Relaxed structures from a DFT study of Cd on Si's site in SiC (F-43m)

They can include metastable forms and reference structures, such as a clean host or a free molecule. Learned potentials proposed many of the starting structures, and made any amorphous part.

A periodic cell (C36CdSi35, charge -2), relaxed in r2SCAN:
72
Lattice="0 -4.3567 8.7134 8.7134 0 4.3567 -4.3567 8.7134 0" pbc="T T T"
Cd 0 -0.001 0
C -1.084 3.268 1.09
C 1.253 1.244 1.249
Si 2.198 0.027 2.193
Si 0.036 2.195 2.188
Si -2.176 4.358 2.172
Si 2.188 4.371 2.191
Si 0 6.541 2.18
C -1.079 1.097 3.25
C 1.094 -1.09 3.263
C 3.304 1.092 3.303
C 1.102 3.302 3.291
C -1.089 5.447 3.267
C 3.26 5.463 3.276
C 1.089 7.624 3.273
Si 0.002 0.012 4.331
Si -2.166 2.171 4.347
Si 6.525 2.199 4.329
Si 4.378 0.004 4.372
Si 2.19 2.189 4.359
Si 0.004 4.355 4.359
Si 4.347 4.383 4.358
Si -2.184 6.535 4.356
Si 2.161 6.526 4.391
C 3.27 -1.092 5.446
C 1.098 1.087 5.436
C -1.065 3.26 5.414
C -3.266 5.44 5.445
C 5.457 1.094 5.455
C 3.27 3.277 5.456
C 1.055 5.419 5.454
C 5.447 5.449 5.451
C 3.11 7.464 5.607
Si -0.028 -2.167 6.516
Si 2.178 -0.006 6.534
Si 6.526 -0.027 6.549
Si 0.001 2.169 6.526
Si 4.364 2.181 6.536
Si -2.169 4.322 6.519
Si 2.169 4.356 6.546
Si -0.009 6.525 6.543
Si 4.329 6.52 6.553
C -3.109 3.104 7.467
C 1.101 -1.102 7.619
C 5.41 -1.09 7.641
C -1.054 1.051 7.621
C 3.264 1.093 7.621
C 1.079 3.259 7.627
C 5.45 3.268 7.627
C -1.107 5.438 7.619
C 3.265 5.41 7.66
Si 2.193 -2.17 8.741
Si 6.521 -2.179 8.71
Si 0.016 -0.02 8.709
Si 4.358 0.002 8.714
Si -2.163 2.16 8.685
Si 2.178 2.179 8.72
Si 4.354 4.342 8.734
Si -0.025 4.356 8.703
C 5.403 -3.269 9.773
C 7.627 -1.062 9.76
C 3.284 -1.049 9.807
C 1.089 1.086 9.805
C 5.449 1.07 9.764
C -1.093 3.261 9.803
C 3.263 3.256 9.815
Si 4.354 -2.162 10.894
Si 6.537 0.003 10.877
Si 4.384 2.163 10.882
Si 2.159 4.385 10.88
C 7.462 -3.107 11.82
C 5.418 -1.047 11.983

A periodic cell (C36CdSi35, atomic moments summing to 1.2 μB), relaxed in r2SCAN:
72
Lattice="0 -4.3567 8.7134 8.7134 0 4.3567 -4.3567 8.7134 0" pbc="T T T"
C -1.088 3.274 1.086
C 1.269 1.27 1.249
Si 2.208 -0.007 2.208
Si 0 2.214 2.2
Si -2.178 4.355 2.183
Si 2.18 4.37 2.189
Si 0.004 6.536 2.186
C -1.086 1.094 3.245
C 1.09 -1.095 3.264
C 3.293 1.099 3.291
C 1.101 3.292 3.289
C -1.088 5.444 3.268
C 3.257 5.451 3.282
C 1.096 7.623 3.275
Si 0.004 0.015 4.332
Si 6.517 2.209 4.343
Si 4.374 0 4.368
Cd 8.687 0.003 4.367
Si 2.188 2.188 4.365
Si -0.003 4.356 4.359
Si 4.345 4.37 4.365
Si -2.174 6.537 4.356
Si 2.154 6.511 4.385
C 3.272 -1.089 5.445
C 1.096 1.088 5.434
C 5.457 1.093 5.448
C -1.075 3.247 5.419
C -3.27 5.446 5.441
C 3.269 3.274 5.456
C 1.059 5.418 5.456
C 5.443 5.439 5.459
C 3.137 7.456 5.599
Si -0.009 -2.137 6.493
Si 2.184 0.005 6.528
Si 6.519 -0.02 6.548
Si 0.008 2.17 6.527
Si 4.36 2.18 6.537
Si -2.152 4.362 6.497
Si 2.171 4.352 6.548
Si -0.003 6.532 6.535
Si 4.336 6.496 6.572
C -3.093 3.088 7.457
C 1.095 -1.084 7.612
C 5.412 -1.093 7.643
C -1.067 1.063 7.612
C 3.266 1.094 7.623
C 1.08 3.258 7.628
C 5.447 3.265 7.627
C -1.098 5.442 7.621
C 3.262 5.405 7.666
Si 6.526 -2.18 8.708
Si 2.209 -2.141 8.703
Si 0.012 -0.007 8.711
Si 4.351 0.004 8.711
Si -2.151 2.135 8.729
Si 2.175 2.176 8.717
Si 6.537 2.172 8.698
Si 4.354 4.338 8.73
Si -0.011 4.354 8.704
C 5.415 -3.264 9.784
C 3.281 -1.056 9.815
C 7.621 -1.055 9.755
C 1.087 1.088 9.806
C 5.451 1.081 9.781
C -1.09 3.262 9.802
C 3.262 3.257 9.818
Si 4.359 -2.165 10.893
Si 6.536 -0.001 10.877
Si 4.339 2.139 10.87
Si 2.156 4.368 10.875
C 7.489 -3.091 11.815
C 5.423 -1.053 11.979

A periodic cell (C36CdSi35, charge +2, atomic moments summing to 1.2 μB), relaxed in r2SCAN:
72
Lattice="0 -4.3567 8.7134 8.7134 0 4.3567 -4.3567 8.7134 0" pbc="T T T"
C -1.086 3.273 1.09
C 1.267 1.268 1.264
Si 2.219 -0.02 2.215
Si -0.009 2.214 2.215
Si -2.179 4.355 2.186
Si 2.18 4.364 2.183
Si 0 6.523 2.178
C 1.096 -1.091 3.27
C -1.088 1.096 3.259
C 3.294 1.104 3.292
C 1.11 3.295 3.292
C -1.088 5.444 3.269
C 3.265 5.457 3.271
C 1.086 7.622 3.268
Si 0.01 0.009 4.345
Si 2.14 6.497 4.346
Si 4.366 -0.009 4.369
Si 2.187 2.183 4.368
Si 6.498 2.218 4.371
Si -0.003 4.356 4.354
Si 4.345 4.368 4.366
Si -2.17 6.53 4.359
C 3.272 -1.091 5.445
C 1.098 1.088 5.437
C 5.444 1.097 5.449
C -1.066 3.253 5.418
C -3.266 5.443 5.443
C 3.27 3.278 5.454
C 1.074 5.433 5.46
C 5.447 5.446 5.451
C 3.103 7.462 5.617
Si 0.016 -2.143 6.493
Si 2.187 0.002 6.528
Si 0.01 2.167 6.526
Si 4.352 2.183 6.54
Si 2.172 4.345 6.543
Si -2.144 4.356 6.491
Si -0.007 6.531 6.535
Si 6.496 0.009 6.573
Si 4.373 6.493 6.578
C -3.1 3.099 7.458
C 1.098 -1.09 7.618
C 5.415 -1.095 7.641
C -1.066 1.064 7.611
C 3.265 1.094 7.621
C 1.08 3.261 7.625
C 5.445 3.27 7.626
C -1.093 5.442 7.622
C 3.257 5.425 7.648
Cd 0.004 -4.345 8.715
Si 6.527 -2.18 8.711
Si 2.217 -2.147 8.698
Si 0.013 -0.01 8.714
Si 4.348 0.005 8.707
Si -2.141 2.132 8.726
Si 2.171 2.171 8.708
Si 6.535 2.18 8.704
Si -0.01 4.342 8.702
Si 4.358 4.341 8.722
C 5.417 -3.255 9.784
C 3.286 -1.055 9.816
C 7.615 -1.063 9.768
C 1.09 1.086 9.803
C 5.452 1.085 9.782
C -1.088 3.261 9.802
C 3.259 3.263 9.802
Si 4.356 -2.169 10.895
Si 6.536 0.003 10.882
Si 4.337 2.14 10.855
Si 2.14 4.337 10.858
C 7.452 -3.089 11.808
C 5.424 -1.052 11.973

A periodic cell (C36CdSi35, charge -1, atomic moments summing to 0.6 μB), relaxed in r2SCAN:
72
Lattice="0 -4.3567 8.7134 8.7134 0 4.3567 -4.3567 8.7134 0" pbc="T T T"
C -1.088 3.279 1.088
C 1.264 1.276 1.258
Si 2.208 -0.007 2.201
Si -0.001 2.216 2.2
Si -2.177 4.365 2.179
Si 2.19 4.377 2.191
Si 0.008 6.541 2.184
C -1.085 1.096 3.25
C 1.092 -1.092 3.265
C 3.293 1.101 3.29
C 1.108 3.297 3.286
C -1.084 5.451 3.269
C 3.265 5.465 3.279
C 1.096 7.63 3.278
Si 0.004 0.016 4.334
Si 6.516 2.214 4.341
Si 4.374 0.004 4.369
Si -2.17 2.175 4.35
Si 2.189 2.191 4.365
Si 0.003 4.357 4.358
Si 4.347 4.383 4.364
Si -2.178 6.535 4.36
Si 2.165 6.525 4.392
C 3.273 -1.088 5.446
C 1.099 1.089 5.436
C -1.062 3.26 5.414
C -3.263 5.444 5.448
C 5.453 1.099 5.451
C 3.272 3.278 5.457
C 1.065 5.422 5.453
C 5.449 5.45 5.453
C 3.123 7.478 5.612
Si -0.012 -2.151 6.506
Si 2.185 0.004 6.532
Si 0.005 2.171 6.528
Si 4.364 2.184 6.539
Si -2.161 4.325 6.512
Si 2.173 4.355 6.548
Si -0.003 6.529 6.54
Si 6.517 -0.023 6.553
Si 4.331 6.511 6.56
C -3.102 3.116 7.48
C 1.101 -1.091 7.615
C 5.412 -1.09 7.643
C -1.052 1.053 7.619
C 3.267 1.096 7.625
C 1.084 3.259 7.629
C 5.452 3.27 7.628
C -1.096 5.436 7.618
C 3.267 5.409 7.663
Si 2.21 -2.151 8.703
Si 6.529 -2.176 8.71
Si 0.019 -0.009 8.71
Si 4.357 0.002 8.713
Si -2.156 2.151 8.688
Si 2.183 2.182 8.723
Si 4.358 4.343 8.736
Si -0.011 4.355 8.706
C 5.419 -3.264 9.785
C 3.281 -1.056 9.814
C 7.628 -1.058 9.759
C 1.094 1.09 9.807
C 5.449 1.072 9.773
C -1.086 3.26 9.799
C 3.27 3.26 9.822
Si 4.362 -2.16 10.894
Si 6.541 0.004 10.879
Si 4.387 2.161 10.884
Si 2.167 4.378 10.885
C 7.48 -3.083 11.835
C 5.418 -1.044 11.983
Cd 4.351 4.342 13.061

A periodic cell (C36CdSi35, charge +1, atomic moments summing to 1.7 μB), relaxed in r2SCAN:
72
Lattice="0 -4.3567 8.7134 8.7134 0 4.3567 -4.3567 8.7134 0" pbc="T T T"
C -1.085 3.269 1.09
C 1.267 1.261 1.264
Si 2.223 -0.008 2.218
Si -0.003 2.216 2.215
Si -2.177 4.355 2.185
Si 2.18 4.367 2.183
Si 0 6.528 2.178
C 1.096 -1.09 3.268
C -1.085 1.093 3.259
C 3.297 1.101 3.294
C 1.108 3.292 3.29
C -1.088 5.444 3.268
C 3.265 5.454 3.272
C 1.087 7.623 3.268
Si 0.008 0.011 4.346
Si -2.176 2.179 4.347
Si 2.139 6.5 4.347
Si 4.367 -0.001 4.37
Si 2.189 2.185 4.368
Si 6.499 2.22 4.368
Si -0.001 4.357 4.353
Si 4.347 4.369 4.365
Si -2.171 6.535 4.357
C 3.271 -1.091 5.445
C 1.098 1.086 5.438
C -1.066 3.25 5.418
C -3.266 5.442 5.441
C 5.448 1.094 5.452
C 3.269 3.276 5.454
C 1.07 5.429 5.458
C 5.448 5.444 5.451
C 3.099 7.454 5.619
Si 4.349 -2.18 6.534
Si 0.011 -2.142 6.493
Si 2.185 0.002 6.529
Si 0.011 2.169 6.527
Si 4.353 2.185 6.54
Si 2.172 4.348 6.543
Si -2.144 4.359 6.492
Si 6.498 0.01 6.572
Si 4.371 6.497 6.578
C -3.096 3.094 7.455
C 1.096 -1.094 7.619
C 5.414 -1.098 7.64
C -1.064 1.062 7.613
C 3.264 1.092 7.622
C 1.08 3.26 7.625
C 5.445 3.267 7.626
C -1.098 5.441 7.619
C 3.256 5.421 7.65
Cd 0.003 -4.349 8.714
Si 6.524 -2.179 8.71
Si 2.217 -2.145 8.703
Si 0.014 -0.01 8.715
Si 4.349 0.006 8.709
Si -2.139 2.137 8.726
Si 2.171 2.173 8.71
Si 4.357 4.343 8.722
Si -0.011 4.351 8.701
C 5.413 -3.259 9.782
C 3.284 -1.058 9.814
C 7.615 -1.067 9.77
C 1.089 1.086 9.804
C 5.452 1.08 9.78
C -1.088 3.264 9.802
C 3.26 3.261 9.805
Si 4.356 -2.165 10.895
Si 6.536 0.005 10.882
Si 4.34 2.142 10.857
Si 2.137 4.347 10.855
C 7.45 -3.096 11.807
C 5.426 -1.055 11.975

A periodic cell (C72CdSi71, charge -2), relaxed in r2SCAN:
144
Lattice="-8.7134 -6.535 6.535 -8.7134 -6.535 -6.535 8.7134 -6.535 6.535" pbc="T T T"
Si -6.524 -6.506 -4.344
C -7.626 -7.623 -3.269
C -5.414 -5.444 -3.233
Si -10.896 -8.721 -2.177
Si -6.542 -8.707 -2.185
Si -8.714 -6.535 -2.188
Si -4.346 -6.53 -2.165
C -11.986 -9.804 -1.086
C -7.62 -9.808 -1.087
C -3.3 -9.767 -1.092
C -9.798 -7.63 -1.09
C -5.458 -7.614 -1.087
C -3.256 -5.448 -1.08
Si -10.899 -10.894 0.001
Si -6.528 -10.894 -0.002
Si -2.191 -10.878 -0.03
Si -8.714 -8.719 -0.001
Si -4.367 -8.7 -0.006
Si -0.001 -8.723 -0.001
Si -6.548 -6.535 -0.001
Si -2.166 -6.535 0
Si -4.367 -4.371 0.005
Si -0.001 -4.348 0
Si -2.191 -2.192 0.029
Cd 0 0 -0.001
C -11.987 -11.979 1.09
C -7.62 -11.991 1.079
C -3.264 -11.982 1.088
C -9.806 -9.808 1.086
C -5.442 -9.804 1.085
C -1.088 -9.804 1.087
C -7.629 -7.63 1.089
C -3.256 -7.622 1.079
C 1.084 -7.625 1.094
C -5.458 -5.456 1.086
C -1.085 -5.445 1.094
C -3.3 -3.303 1.091
C 1.088 -3.266 1.088
C 1.245 -11.824 1.247
C -1.246 -1.247 1.247
Si -10.9 -13.069 2.176
Si -6.528 -13.072 2.176
Si -2.19 -13.099 2.191
Si -13.07 -10.884 2.186
Si -8.711 -10.906 2.163
Si -4.348 -10.898 2.172
Si 0.028 -10.88 2.191
Si -10.885 -8.707 2.184
Si -6.532 -8.721 2.176
Si -2.172 -8.72 2.17
Si 2.181 -8.712 2.185
Si -8.714 -6.535 2.186
Si -4.347 -6.54 2.164
Si 0 -6.535 2.183
Si -2.182 -4.359 2.185
Si 2.171 -4.351 2.171
Si -0.028 -2.191 2.191
C -7.628 -9.838 3.232
C -5.414 -7.627 3.231
C -11.986 -14.156 3.265
C -7.621 -14.157 3.262
C -3.3 -14.162 3.303
C -9.807 -11.984 3.262
C -5.442 -11.984 3.265
C -1.088 -11.982 3.266
C -11.974 -9.799 3.271
C -3.26 -9.806 3.263
C 1.085 -9.767 3.302
C -9.801 -7.623 3.268
C -1.094 -7.621 3.272
C 3.271 -7.621 3.269
C -3.272 -5.449 3.268
C 1.093 -5.449 3.272
C -1.086 -3.303 3.303
C 3.26 -3.264 3.263
Si -10.895 -15.247 4.349
Si -6.532 -10.894 4.349
Si -8.686 -8.726 4.343
Si -4.357 -8.722 4.348
Si -6.523 -6.564 4.343
Si 4.356 -4.349 4.348
Si -6.543 -15.255 4.363
Si -8.714 -13.07 4.351
Si -4.368 -13.075 4.37
Si -10.885 -10.886 4.363
Si -2.172 -10.899 4.35
Si 2.181 -10.884 4.357
Si 0.002 -8.699 4.371
Si 4.365 -8.707 4.362
Si -2.186 -6.536 4.358
Si 2.186 -6.534 4.358
Si -4.366 -4.363 4.362
Si -0.003 -4.371 4.371
C -7.468 -7.782 5.287
C -7.626 -16.339 5.447
C -9.798 -14.16 5.44
C -7.63 -11.98 5.44
C -3.256 -11.991 5.447
C 1.084 -11.976 5.445
C -9.802 -9.802 5.446
C -5.414 -9.838 5.443
C -1.094 -9.797 5.448
C 3.271 -9.801 5.448
C -3.274 -7.626 5.444
C 5.45 -7.624 5.446
C -5.449 -5.447 5.446
C 3.273 -5.444 5.444
C -5.459 -14.157 5.456
C 1.093 -7.615 5.455
C -1.093 -5.456 5.455
Si -4.347 -15.234 6.54
Si -6.548 -13.07 6.534
Si -2.166 -13.07 6.534
Si -4.347 -10.906 6.529
Si -0.001 -10.886 6.534
Si -6.523 -8.727 6.505
Si -2.186 -8.711 6.533
Si 2.186 -8.711 6.536
Si -4.37 -6.535 6.535
Si 0 -6.535 6.535
Si 4.369 -6.535 6.534
Si -6.523 -17.413 6.564
C -5.414 -16.302 7.626
C -3.256 -14.149 7.622
C -5.458 -11.983 7.613
C -1.085 -11.976 7.624
C -3.272 -9.801 7.62
C 1.093 -9.797 7.621
C -5.45 -7.624 7.623
C -1.094 -7.615 7.614
C 3.273 -7.626 7.625
Si -4.368 -13.065 8.699
Si -2.182 -10.885 8.711
Si 2.171 -10.899 8.719
Si -4.366 -8.708 8.707
Si -0.003 -8.699 8.698
Si 4.356 -8.722 8.721
C -3.301 -11.979 9.766
C 1.087 -11.983 9.803
C -1.086 -9.767 9.766
C 3.259 -9.807 9.806
Si -2.191 -13.041 10.877
Si -0.028 -10.879 10.878
C -1.246 -11.824 11.822

A periodic cell (C72CdSi71, atomic moments summing to 1.1 μB), relaxed in r2SCAN:
144
Lattice="-8.7134 -6.535 6.535 -8.7134 -6.535 -6.535 8.7134 -6.535 6.535" pbc="T T T"
Si -6.509 -6.547 -4.322
C -7.626 -7.629 -3.262
C -5.426 -5.437 -3.244
Si -10.895 -8.72 -2.175
Si -6.537 -8.715 -2.174
Si -4.351 -6.537 -2.166
C -11.987 -9.801 -1.086
C -7.622 -9.808 -1.085
C -3.289 -9.774 -1.097
C -9.802 -7.623 -1.093
C -5.454 -7.618 -1.085
C -3.263 -5.447 -1.086
Si -4.346 -13.068 -0.001
Si -10.896 -10.893 -0.004
Si -6.529 -10.894 -0.003
Si -2.194 -10.865 -0.016
Si -8.714 -8.714 -0.005
Si -4.365 -8.703 -0.002
Si -6.546 -6.534 -0.001
Si -2.173 -6.534 -0.001
Si -4.365 -4.366 0.001
Si -0.003 -4.354 0.001
Si -2.196 -2.201 0.019
C -5.439 -14.156 1.088
C -9.805 -14.146 1.078
C -11.989 -11.978 1.085
C -7.622 -11.982 1.082
C -3.257 -11.98 1.088
C -9.807 -9.802 1.082
C -5.442 -9.805 1.086
C -1.09 -9.796 1.088
C -7.63 -7.626 1.088
C -3.264 -7.621 1.084
C 1.086 -7.622 1.089
C -5.455 -5.451 1.084
C -1.088 -5.446 1.091
C -3.292 -3.294 1.095
C 1.087 -3.274 1.096
C 1.264 -11.807 1.258
C -1.218 -1.254 1.254
Si -13.069 -15.251 2.182
Si -8.713 -15.228 2.159
Si -10.898 -13.067 2.172
Si -6.53 -13.067 2.171
Si -2.194 -13.088 2.201
Si -13.068 -10.886 2.179
Si -8.719 -10.901 2.161
Si -4.349 -10.892 2.175
Si -0.01 -10.856 2.21
Si -10.893 -8.71 2.173
Si -6.533 -8.717 2.166
Si -2.179 -8.709 2.178
Si 2.179 -8.701 2.183
Si -4.351 -6.531 2.165
Si 0 -6.534 2.181
Si -2.182 -4.363 2.186
Si 2.178 -4.361 2.181
Si -0.016 -2.216 2.216
C -9.803 -16.296 3.228
C -7.622 -9.824 3.239
C -5.426 -7.632 3.242
C -11.985 -14.151 3.264
C -3.292 -14.163 3.293
C -7.623 -14.148 3.26
C -9.808 -11.98 3.26
C -5.443 -11.98 3.263
C -1.091 -11.979 3.268
C -11.978 -9.799 3.266
C -3.262 -9.802 3.266
C 1.094 -9.775 3.292
C -9.805 -7.624 3.265
C -1.09 -7.621 3.27
C 3.273 -7.62 3.268
C -3.273 -5.451 3.269
C 1.092 -5.452 3.272
C -1.092 -3.306 3.305
C 3.262 -3.265 3.266
Si -10.893 -15.239 4.347
Si -8.716 -13.066 4.35
Si -6.535 -10.896 4.348
Si -8.725 -8.746 4.324
Si -6.509 -6.521 4.32
Si -6.538 -15.239 4.35
Si -4.365 -13.067 4.364
Si 0 -13.068 4.353
Si -10.894 -10.892 4.356
Si -2.177 -10.891 4.359
Si 2.18 -10.884 4.366
Si -4.352 -8.715 4.353
Si -0.003 -8.699 4.371
Si 4.364 -8.709 4.359
Si -2.181 -6.534 4.358
Si 2.185 -6.534 4.359
Si -4.357 -4.351 4.351
Si 0.001 -4.373 4.371
Si 4.355 -4.35 4.351
C -9.93 -18.347 5.279
C -7.45 -7.794 5.273
C -7.624 -16.328 5.437
C -9.801 -14.157 5.442
C -5.456 -14.151 5.448
C -7.631 -11.975 5.44
C -3.263 -11.983 5.447
C 1.084 -11.976 5.444
C -9.807 -9.805 5.446
C -5.426 -9.826 5.437
C -1.092 -9.798 5.45
C 3.273 -9.798 5.447
C -3.272 -7.623 5.445
C 1.093 -7.618 5.449
C 5.456 -7.621 5.447
C -5.446 -5.441 5.441
C 3.275 -5.445 5.444
C -1.091 -5.454 5.454
Si -6.509 -17.389 6.52
Si -8.713 -15.247 6.532
Si -4.352 -15.232 6.529
Si -6.546 -13.065 6.532
Si -2.17 -13.066 6.533
Si -4.35 -10.902 6.537
Si 0 -10.886 6.537
Si -6.509 -8.749 6.548
Si -2.182 -8.708 6.535
Si 2.184 -8.708 6.534
Si -4.363 -6.535 6.532
Si 0.002 -6.533 6.533
Cd 8.679 -6.535 6.535
C -5.427 -16.308 7.629
C -3.263 -14.152 7.618
C -5.454 -11.983 7.617
C -1.087 -11.977 7.625
C -3.272 -9.799 7.619
C 1.092 -9.793 7.618
C -5.446 -7.626 7.626
Si -4.364 -13.067 8.702
Si -0.001 -13.069 8.715
Si -2.179 -10.881 8.707
Si 2.176 -10.887 8.706
Si 4.353 -8.717 8.717
C -3.29 -11.973 9.775
C 1.088 -11.973 9.794
C 3.26 -9.802 9.802
Si -2.195 -13.052 10.867
Si -0.013 -10.851 10.852

A periodic cell (C72CdSi71, charge -1, atomic moments summing to 0.6 μB), relaxed in r2SCAN:
144
Lattice="-8.7134 -6.535 6.535 -8.7134 -6.535 -6.535 8.7134 -6.535 6.535" pbc="T T T"
C -9.946 -7.77 -5.274
Si -6.512 -6.548 -4.331
C -7.628 -7.629 -3.264
C -5.426 -5.438 -3.245
Si -4.359 -10.883 -2.185
Si -10.896 -8.721 -2.176
Si -6.539 -8.713 -2.178
Si -4.348 -6.534 -2.168
C -11.986 -9.805 -1.086
C -7.621 -9.808 -1.086
C -3.301 -9.766 -1.094
C -9.799 -7.629 -1.09
C -5.458 -7.613 -1.088
C -3.26 -5.445 -1.086
Si -4.346 -13.068 0
Si -10.896 -10.893 0.001
Si -6.529 -10.894 -0.001
Si -2.201 -10.868 -0.025
Si -8.712 -8.718 0
Si -4.369 -8.698 -0.005
Si -0.001 -8.715 -0.002
Si -6.546 -6.533 0
Si -2.168 -6.534 -0.003
Si -4.365 -4.366 0.002
Si 0.001 -4.35 0
Si -2.189 -2.192 0.026
C -11.987 -11.979 1.089
C -7.621 -11.989 1.079
C -3.264 -11.98 1.088
C -9.805 -9.806 1.087
C -5.442 -9.804 1.084
C -1.094 -9.797 1.086
C -7.628 -7.628 1.088
C -3.258 -7.619 1.077
C 1.083 -7.623 1.093
C -5.455 -5.451 1.085
C -1.087 -5.444 1.091
C -3.293 -3.295 1.094
C 1.089 -3.268 1.089
C 1.26 -11.8 1.268
Si -4.359 -15.253 2.185
Si -10.897 -13.067 2.176
Si -6.528 -13.07 2.174
Si -2.2 -13.093 2.2
Si -13.066 -10.886 2.183
Si -8.71 -10.904 2.164
Si -4.351 -10.895 2.173
Si -0.015 -10.861 2.207
Si -10.884 -8.708 2.183
Si -6.53 -8.719 2.173
Si -2.179 -8.711 2.174
Si 2.178 -8.705 2.183
Si -8.712 -6.534 2.183
Si -4.347 -6.537 2.162
Si -0.002 -6.533 2.182
Si -2.18 -4.36 2.186
Si 2.173 -4.354 2.173
Si -0.024 -2.203 2.2
C -7.623 -9.833 3.236
C -5.413 -7.626 3.23
C -11.986 -14.154 3.264
C -7.622 -14.154 3.26
C -3.301 -14.162 3.302
C -9.805 -11.982 3.262
C -5.442 -11.984 3.264
C -1.094 -11.982 3.271
C -11.975 -9.799 3.27
C -3.262 -9.805 3.263
C 1.088 -9.774 3.293
C -9.798 -7.621 3.271
C -1.095 -7.62 3.271
C 3.272 -7.622 3.268
C -3.272 -5.449 3.267
C 1.091 -5.449 3.271
C -1.088 -3.304 3.304
C 3.261 -3.264 3.264
Si -10.895 -15.245 4.348
Si -6.53 -10.896 4.349
Si -8.683 -8.729 4.34
Si -4.357 -8.72 4.348
Si -6.517 -6.562 4.331
Si -6.539 -15.246 4.355
Si -8.712 -13.068 4.35
Si -4.369 -13.073 4.37
Si -0.002 -13.07 4.353
Si -10.884 -10.885 4.361
Si -2.18 -10.894 4.357
Si 2.178 -10.884 4.363
Si -0.005 -8.698 4.37
Si 4.366 -8.707 4.361
Si -2.186 -6.534 4.359
Si 2.184 -6.533 4.358
Si -4.361 -4.359 4.355
Si -0.002 -4.372 4.372
C -9.945 -18.342 5.297
C -7.459 -7.771 5.296
C -7.627 -16.332 5.439
C -9.799 -14.159 5.439
C -7.628 -11.979 5.441
C -3.258 -11.991 5.448
C 1.083 -11.975 5.445
C -9.799 -9.798 5.447
C -5.413 -9.839 5.442
C -1.095 -9.797 5.448
C 3.272 -9.799 5.446
C -3.275 -7.625 5.444
C 5.455 -7.62 5.448
C -5.448 -5.448 5.44
C 3.272 -5.445 5.443
C -5.458 -14.157 5.455
C 1.092 -7.618 5.45
C -1.093 -5.455 5.455
Si -6.512 -17.398 6.52
Si -4.349 -15.235 6.534
Si -6.546 -13.068 6.535
Si -2.168 -13.071 6.534
Si -4.346 -10.906 6.531
Si -0.002 -10.886 6.536
Si -6.517 -8.738 6.506
Si -2.186 -8.709 6.534
Si 2.184 -8.71 6.535
Cd -8.73 -6.553 6.516
Si -4.366 -6.535 6.533
Si 0 -6.535 6.534
C -5.426 -16.312 7.63
C -3.26 -14.154 7.623
C -5.454 -11.983 7.617
C -1.087 -11.977 7.623
C -3.272 -9.801 7.62
C 1.091 -9.796 7.619
C -5.448 -7.629 7.621
C -1.094 -7.613 7.613
C 3.273 -7.625 7.623
Si -4.365 -13.066 8.702
Si -2.18 -10.883 8.708
Si 2.172 -10.895 8.714
Si -4.361 -8.713 8.71
Si -0.002 -8.696 8.696
C -3.293 -11.975 9.774
C 1.089 -11.98 9.8
C -1.088 -9.765 9.764
C 3.26 -9.805 9.804
Si -2.189 -13.043 10.876
Si -0.023 -10.868 10.864
